Monoclinic In3GaSb4 from first principles

This crystal was derived from In3GaN4 (Pm; itself made from InN by substitution) by replacing N by Sb.

Method
Structure relaxed by PBEsol in a DFT program. Relaxed separately: the machine-learned potential PET-OMat-S.

Computing times, on virtual CPUs of a shared Intel Xeon (Granite Rapids) server
Method | k-points | One run
PBEsol | 6×10×6 | 5.4 min on 2 CPUs
r2SCAN | 6×10×6 | 3.8 min on 2 CPUs
PET-OMat-S | n/a | under 1 s on 1 CPU
One run is the wall time to compute the 8-atom cell from scratch, at fixed geometry with those k-points, plus any analysis of its bands, orbitals and charges, which differs between methods.

Structure
The crystal is monoclinic (Pm). Its primitive cell in extended XYZ format, in Å:
8
Lattice="7.4516 0 0.0003 0 4.5194 0 0.0004 0 7.8442" pbc="T T T"
Sb 0.887 2.26 6.552
Sb 4.608 0 5.121
Sb 1.045 0 2.604
Sb 4.581 2.26 1.407
Ga 3.713 0 2.612
In 3.705 2.26 6.542
In 7.429 0 5.191
In 7.416 2.26 1.348

In has 4 Sb at 2.79 to 2.85 Å; Ga has 4 Sb at 2.66 to 2.70 Å.

Properties
Method | Formation energy (eV/atom) | Volume per atom (Å³) | Bulk modulus (GPa)
PBEsol | −0.067 | 33.02 | n/a
PET-OMat-S | −0.108 | 34.92 | 37

It has no band gap in PBEsol.

Stability
At 0 K, PET-OMat-S finds no imaginary vibration in a supercell of 64 atoms.